Crystal record: W2IrCu (Cmmm)

W2IrCu was modelled from W2IrRh (Cmmm) by replacing Rh by Cu.

Method
Our DFT code relaxed the cell in r2SCAN, with our DFT code's soft PAW datasets, plane waves to 500 eV, Gaussian smearing of 0.1 eV. A copy was also relaxed with PBEsol (our DFT code).

Computing times, on virtual CPUs of a shared AMD EPYC server
Method | k-points | One run
r2SCAN (our DFT code) | 8×8×13 | 51 s on 1 CPU
PBEsol (our DFT code) | 8×8×13 | 32 s on 1 CPU
rSCAN (GPAW) | 8×8×13 | not given
HSE06 (our DFT code) | 7×7×11 | 46 s on 4 CPUs
HISS (our DFT code) | 7×7×11 | 41 s on 4 CPUs
One run is the wall time to compute the 4-atom cell from scratch, at fixed geometry with those k-points, plus any analysis of its bands, orbitals and charges, which differs between methods.

The plasma energy is the unscreened one, from the bands' slopes on the Fermi surface, which was sampled on a fine grid of its own, and not on the k-mesh. It is not the plasmon's energy, which is shifted by transitions between bands. Among metals that have been measured, Drude fits to optical data mostly come within 10% of such values for simple and noble metals. They are up to about 40% lower for transition metals and their compounds, and lower still for strongly correlated ones. The mean over directions is a root mean square. Spin-orbit coupling can matter with Ir and W: in tests on metals with 5d elements, it lowered the plasma energy by 5% typically and 17% at most. The resistivity is only the part that phonons cause in a perfect, ordered crystal, by the Boltzmann equation with harmonic phonons and no thermal expansion. In tests, half of 74 compounds measured 1.1 to 2 times r2SCAN's value, or 1.2 to 2.1 times PBEsol's, in part from their defects. A quarter measured more, carbides often several times as much, and a few about a third less than was computed. Spin-orbit coupling is left out, and can matter with Ir or W: in tests with Ta, W, Re, Ir and Pt, leaving it out put the resistivity 4 to 36% low. The mean over directions is the inverse of the mean conductivity, and is near a polycrystal's value.

Properties
Formation energy (eV/atom): r2SCAN gives 0.082, PBEsol gives 0.062
Volume per atom (Å³): r2SCAN gives 14.39, PBEsol gives 14.22
Resistivity from phonons at 300 K (mean over directions), in μΩ cm: r2SCAN gives 16.5, PBEsol gives 15.7
Drude plasma energy (mean over directions), in eV: r2SCAN gives 6.02, PBEsol gives 6.04

It has no band gap in r2SCAN, and the states at the Fermi level are mainly W d and Ir d. It has none in HSE06 or HISS either.

Stability
At 0 K, r2SCAN finds no imaginary vibration in a supercell of 180 atoms, though the machine-learned potential PET-MAD-S 1.6 finds a vibration that is very soft or unstable. In r2SCAN it is unstable against its elements.

Structure
The crystal is orthorhombic (Cmmm). Its primitive cell in fractional coordinates:
a, b, c = 4.792, 4.792, 2.707 Å; α, β, γ = 90°, 90°, 112.2°
Cu 0.5 0.5 0.5
W 0 0.5 0
W 0.5 0 0
Ir 0 0 0.5